Crystal record: Ga2Al3N3As2 (Imm2)

This crystal was built from Ga2Al3P3As2 (Imm2; itself made from AlP by substitution) by replacing P by N.

How was it computed?
Our DFT code relaxed the cell in r2SCAN, with our DFT code's soft PAW datasets, plane waves to 500 eV, Gaussian smearing of 0.1 eV. A copy was also relaxed with PBEsol (our DFT code).

Computing times, on virtual CPUs of a shared AMD EPYC server
Method | k-points | One run
r2SCAN (our DFT code) | 8×8×8 | 3.1 min on 1 CPU
r2SCAN (VASP) | 8×8×8 | not given
PBEsol (our DFT code) | 8×8×8 | 1.9 min on 1 CPU
SCAN (VASP) | 8×8×8 | not given
TM (VASP) | 8×8×8 | not given
HSE06 (our DFT code) | 8×8×8 | 4.5 min on 8 CPUs
One run is the wall time to compute the 10-atom cell from scratch, at fixed geometry with those k-points, plus any analysis of its bands, orbitals and charges, which differs between methods.

The hardness isn't simulated, but is estimated as 0.151 times the shear modulus, by Teter's empirical rule. In tests on known covalent crystals, that was typically within 20% of the measured hardness, and at times 50% off. It leaves out the hardening of real samples by alloying, dopants and other defects. The density of states is a broadened average over interpolated bands, and can be 20% or more from the value at the Fermi level itself.

Where are the atoms?
data_Ga2Al3N3As2
_symmetry_space_group_name_H-M 'Imm2'
_symmetry_Int_Tables_number 44
_cell_length_a 3.48
_cell_length_b 17.321
_cell_length_c 4.907
_cell_angle_alpha 90
_cell_angle_beta 90
_cell_angle_gamma 90
loop_
_atom_site_label
_atom_site_fract_x
_atom_site_fract_y
_atom_site_fract_z
Al1 0 0 0.9451
Al2 0 0.4001 0.0727
N1 0 0.2995 0.2417
N2 0 0.5 0.2548
Ga1 0 0.2169 0.9613
As1 0 0.1058 0.2493

What does the calculation predict?
Formation energy (eV/atom): r2SCAN gives −0.613, PBEsol gives −0.508
Volume per atom (Å³): r2SCAN gives 14.79, PBEsol gives 14.73
Bulk modulus (GPa): PBEsol gives 121
Vickers hardness estimate (GPa): PBEsol gives 9.2
Density of states at E_F (states/eV per atom): r2SCAN gives 0.05, PBEsol gives 0.10
Shear modulus (GPa): PBEsol gives 61

It has no band gap in r2SCAN, and the states at the Fermi level are mainly As p.

What is known of its stability?
At 0 K, PBEsol finds no imaginary vibration at the zone centre.